Relaxed structures: Pb2Nb2O7

In Pb2Nb2O7, every Nb atom was replaced by V, Sb or Ta. Each began in the structure of Pb2Nb2O7, and the atoms and the lattice relaxed within its symmetry.

Pb2V2O7 (Fd-3m), held on the lattice of Pb2Nb2O7, relaxed in PBE (VASP):
{"group": "Fd-3m", "origin": 2, "cell": {"a": 10.806}, "sites": [["O", "8b", 0.125, 0.125, 0.625], ["O", "48f", 0.0544, 0.375, 0.375], ["Pb", "16d", 0, 0, 0.5], ["V", "16c", 0, 0, 0]]}
